Computed properties of Sr2Pt3CdSb4 (P-4m2)

This crystal was built from Sr2Pt3ZnSb4 (P-4m2) by replacing Zn by Cd.

We optimised the atoms and lattice with plane-wave r2SCAN in our DFT code, keeping the symmetry. For comparison we relaxed it with PBEsol (our DFT code) and the machine-learned potential PET-OMat-S.

Computing times, on virtual CPUs of a shared AMD EPYC server
Method | k-points | One run
r2SCAN (our DFT code) | 7×7×3 | 84 s on 1 CPU
r2SCAN (VASP) | 7×7×3 | not given
PBEsol (our DFT code) | 7×7×3 | 45 s on 1 CPU
MS1 (VASP) | 7×7×3 | not given
r2SCAN+SOC (our DFT code) | 7×7×3 | 1.9 min on 2 CPUs
HISS+SOC (our DFT code) | 7×7×3 | 3.7 min on 16 CPUs
HSE06 (our DFT code) | 7×7×3 | 59 s on 8 CPUs
PET-OMat-S | n/a | under 1 s on 1 CPU
One run is the wall time to compute the 10-atom cell from scratch, at fixed geometry with those k-points, plus any analysis of its bands, orbitals and charges, which differs between methods.

A machine-learned potential finds that this structure, once disturbed, distorts and gains at least 9 meV per atom. The density of states is a broadened average over interpolated bands, and can be 20% or more from the value at the Fermi level itself.

data_Sr2Pt3CdSb4
_symmetry_space_group_name_H-M 'P-4m2'
_symmetry_Int_Tables_number 115
_cell_length_a 4.683
_cell_length_b 4.683
_cell_length_c 11.083
_cell_angle_alpha 90
_cell_angle_beta 90
_cell_angle_gamma 90
loop_
_atom_site_label
_atom_site_fract_x
_atom_site_fract_y
_atom_site_fract_z
Cd1 0.5 0.5 0
Sr1 0 0.5 0.253
Sb1 0.5 0.5 0.5
Sb2 0 0 0.5
Sb3 0.5 0 0.142
Pt1 0 0 0
Pt2 0.5 0 0.3799

At 0 K, PBEsol finds it unstable, with imaginary vibration at the zone centre (down to 36i cm⁻¹).

Method | Formation energy (eV/atom) | Volume per atom (Å³) | Density of states at E_F (states/eV per atom) | Highest phonon at Γ (cm⁻¹)
r2SCAN | −0.773 | 24.31 | 0.26 | n/a
PBEsol | −0.694 | 23.76 | 0.27 | 188
PET-OMat-S | −0.686 | 24.90 | n/a | 172

It has no band gap in r2SCAN, and the states at the Fermi level are mainly Sb p and Pt d. It has none in HISS+SOC or HSE06 either.